Relaxed structures: ZrGaAl2

In ZrGaAl2, every Al atom was replaced by Mg, Zn, Cd or Sn. Each began in the structure of ZrGaAl2, and the atoms and the lattice relaxed within its symmetry.

ZrGaMg2 (I4/mmm), unstable to distortion according to a learned potential, relaxed in r2SCAN (VASP):
{"group": "I4/mmm", "cell": {"a": 4.036, "c": 10.032}, "sites": [["Ga", "2b", 0, 0, 0.5], ["Mg", "4d", 0, 0.5, 0.25], ["Zr", "2a", 0, 0, 0]]}

ZrGaZn2 (I4/mmm), unstable to distortion according to a learned potential, relaxed in r2SCAN (VASP):
{"group": "I4/mmm", "cell": {"a": 3.976, "c": 8.556}, "sites": [["Ga", "2b", 0, 0, 0.5], ["Zn", "4d", 0, 0.5, 0.25], ["Zr", "2a", 0, 0, 0]]}

ZrGaCd2 (I4/mmm), unstable to distortion according to a learned potential, relaxed in r2SCAN (VASP):
{"group": "I4/mmm", "cell": {"a": 4.069, "c": 9.812}, "sites": [["Cd", "4d", 0, 0.5, 0.25], ["Ga", "2b", 0, 0, 0.5], ["Zr", "2a", 0, 0, 0]]}

ZrGaCd2 (I4/mmm), unstable to distortion according to a learned potential, relaxed in PBEsol (GPAW):
{"group": "I4/mmm", "cell": {"a": 4.066, "c": 9.412}, "sites": [["Cd", "4d", 0, 0.5, 0.25], ["Ga", "2b", 0, 0, 0.5], ["Zr", "2a", 0, 0, 0]]}

ZrGaSn2 (I4/mmm), relaxed in r2SCAN (VASP):
{"group": "I4/mmm", "cell": {"a": 4.286, "c": 9.404}, "sites": [["Ga", "2b", 0, 0, 0.5], ["Sn", "4d", 0, 0.5, 0.25], ["Zr", "2a", 0, 0, 0]]}

ZrGaSn2 (I4/mmm), relaxed in PBEsol (GPAW):
{"group": "I4/mmm", "cell": {"a": 4.257, "c": 9.25}, "sites": [["Ga", "2b", 0, 0, 0.5], ["Sn", "4d", 0, 0.5, 0.25], ["Zr", "2a", 0, 0, 0]]}

ZrGaMg2 (I4/mmm), held on the lattice of ZrGaAl2, relaxed in r2SCAN (VASP):
{"group": "I4/mmm", "cell": {"a": 3.911, "c": 9.118}, "sites": [["Ga", "2b", 0, 0, 0.5], ["Mg", "4d", 0, 0.5, 0.25], ["Zr", "2a", 0, 0, 0]]}

ZrGaMg2 (I4/mmm), held on the lattice of ZrGaAl2, relaxed in PBEsol (GPAW):
{"group": "I4/mmm", "cell": {"a": 3.896, "c": 9.087}, "sites": [["Ga", "2b", 0, 0, 0.5], ["Mg", "4d", 0, 0.5, 0.25], ["Zr", "2a", 0, 0, 0]]}
